Relaxed structures: Ca4AuZn

Films of Ca4AuZn were cut with (110) or (101) faces. Each has the bulk's composition, and bare surfaces. The in-plane lattice was held at the bulk's, and all atoms relaxed.

Ca4AuZn (P4/mmm), relaxed in PBEsol:
{"group": "P4/mmm", "cell": {"a": 3.634, "c": 13.059}, "sites": [["Au", "1a", 0, 0, 0], ["Ca", "2g", 0, 0, 0.3646], ["Ca", "2h", 0.5, 0.5, 0.1309], ["Zn", "1d", 0.5, 0.5, 0.5]]}

Ca4AuZn (P4/mmm), relaxed in r2SCAN+D3(BJ)-ATM:
{"group": "P4/mmm", "cell": {"a": 3.653, "c": 13.16}, "sites": [["Au", "1a", 0, 0, 0], ["Ca", "2g", 0, 0, 0.3652], ["Ca", "2h", 0.5, 0.5, 0.1308], ["Zn", "1d", 0.5, 0.5, 0.5]]}

The (110) surface of Ca4AuZn (P4/mmm), 10.3 Å film, relaxed in r2SCAN:
24
Lattice="13.2712 0 0 0 5.2006 0 0 0 20.7079" pbc="T T F"
Ca 4.811 2.6 6.395
Ca 8.46 2.6 6.395
Ca 1.744 0 6.508
Ca 11.527 0 6.508
Zn 6.636 0 6.646
Au 0 2.6 6.697
Zn 6.636 2.6 8.85
Au 0 0 9.002
Ca 4.846 0 9.086
Ca 8.425 0 9.086
Ca 1.741 2.6 9.103
Ca 11.53 2.6 9.103
Ca 1.741 0 11.605
Ca 11.53 0 11.605
Ca 4.846 2.6 11.622
Ca 8.425 2.6 11.622
Au 0 2.6 11.706
Zn 6.636 0 11.858
Au 0 0 14.011
Zn 6.636 2.6 14.061
Ca 1.744 2.6 14.2
Ca 11.527 2.6 14.2
Ca 4.811 0 14.313
Ca 8.46 0 14.313

The (110) surface of Ca4AuZn (P4/mmm), 10.3 Å film, relaxed in PBEsol:
24
Lattice="13.0581 0 0 0 5.1392 0 0 0 20.7079" pbc="T T F"
Ca 4.726 2.57 6.447
Ca 8.332 2.57 6.447
Ca 1.723 0 6.529
Ca 11.335 0 6.529
Zn 6.529 0 6.712
Au 0 2.57 6.743
Zn 6.529 2.57 8.878
Au 0 0 9.001
Ca 4.747 0 9.103
Ca 8.311 0 9.103
Ca 1.729 2.57 9.117
Ca 11.329 2.57 9.117
Ca 1.729 0 11.591
Ca 11.329 0 11.591
Ca 4.747 2.57 11.605
Ca 8.311 2.57 11.605
Au 0 2.57 11.707
Zn 6.529 0 11.83
Au 0 0 13.965
Zn 6.529 2.57 13.996
Ca 1.723 2.57 14.178
Ca 11.335 2.57 14.178
Ca 4.726 0 14.261
Ca 8.332 0 14.261

The (110) surface of Ca4AuZn (P4/mmm), 10.3 Å film, relaxed in r2SCAN+D3(BJ)-ATM:
24
Lattice="13.1575 0 0 0 5.1669 0 0 0 20.7079" pbc="T T F"
Ca 4.763 2.583 6.401
Ca 8.394 2.583 6.401
Ca 1.739 0 6.513
Ca 11.419 0 6.513
Zn 6.579 0 6.666
Au 0 2.583 6.705
Zn 6.579 2.583 8.853
Au 0 0 9.007
Ca 4.799 0 9.094
Ca 8.359 0 9.094
Ca 1.738 2.583 9.108
Ca 11.42 2.583 9.108
Ca 1.738 0 11.6
Ca 11.42 0 11.6
Ca 4.799 2.583 11.614
Ca 8.359 2.583 11.614
Au 0 2.583 11.701
Zn 6.579 0 11.855
Au 0 0 14.003
Zn 6.579 2.583 14.042
Ca 1.739 2.583 14.195
Ca 11.419 2.583 14.195
Ca 4.763 0 14.307
Ca 8.394 0 14.307

The (101) surface of Ca4AuZn (P4/mmm), 10.5 Å film, relaxed in r2SCAN:
18
Lattice="13.7713 0 0 0 3.6774 0 0 0 22.5853" pbc="T T F"
Ca 7.867 0 6.541
Ca 0.66 1.839 6.515
Zn 5.982 1.839 8.021
Au 12.821 0 8.102
Ca 3.628 0 8.891
Ca 10.595 1.839 8.936
Ca 7.124 0 10.109
Ca 0.199 1.839 10.136
Au 11.794 0 11.293
Zn 4.908 1.839 11.293
Ca 9.617 1.839 12.449
Ca 2.692 0 12.476
Ca 12.992 1.839 13.649
Ca 6.188 0 13.694
Au 10.766 0 14.483
Zn 3.834 1.839 14.564
Ca 1.949 0 16.044
Ca 9.156 1.839 16.071

The (101) surface of Ca4AuZn (P4/mmm), 10.5 Å film, relaxed in PBEsol:
18
Lattice="13.5543 0 0 0 3.6339 0 0 0 22.5853" pbc="T T F"
Ca 7.807 0 6.623
Ca 0.712 1.817 6.586
Zn 5.878 1.817 8.037
Au 12.644 0 8.145
Ca 3.556 0 8.938
Ca 10.437 1.817 8.982
Ca 7.017 0 10.108
Ca 0.228 1.817 10.157
Au 11.608 0 11.293
Zn 4.831 1.817 11.293
Ca 9.433 1.817 12.429
Ca 2.644 0 12.477
Ca 6.106 0 13.648
Ca 12.779 1.817 13.603
Au 10.572 0 14.44
Zn 3.784 1.817 14.548
Ca 1.854 0 15.963
Ca 8.949 1.817 15.999

The (101) surface of Ca4AuZn (P4/mmm), 10.5 Å film, relaxed in r2SCAN+D3(BJ)-ATM:
18
Lattice="13.6553 0 0 0 3.6535 0 0 0 22.5853" pbc="T T F"
Ca 0.679 1.827 6.527
Ca 7.835 0 6.551
Zn 5.945 1.827 8.028
Au 12.707 0 8.105
Ca 3.597 0 8.905
Ca 10.491 1.827 8.957
Ca 7.074 0 10.116
Ca 0.21 1.827 10.135
Au 11.694 0 11.293
Zn 4.867 1.827 11.293
Ca 2.66 0 12.469
Ca 9.523 1.827 12.45
Ca 12.898 1.827 13.628
Ca 6.136 0 13.681
Au 10.682 0 14.48
Zn 3.788 1.827 14.557
Ca 1.898 0 16.034
Ca 9.054 1.827 16.059
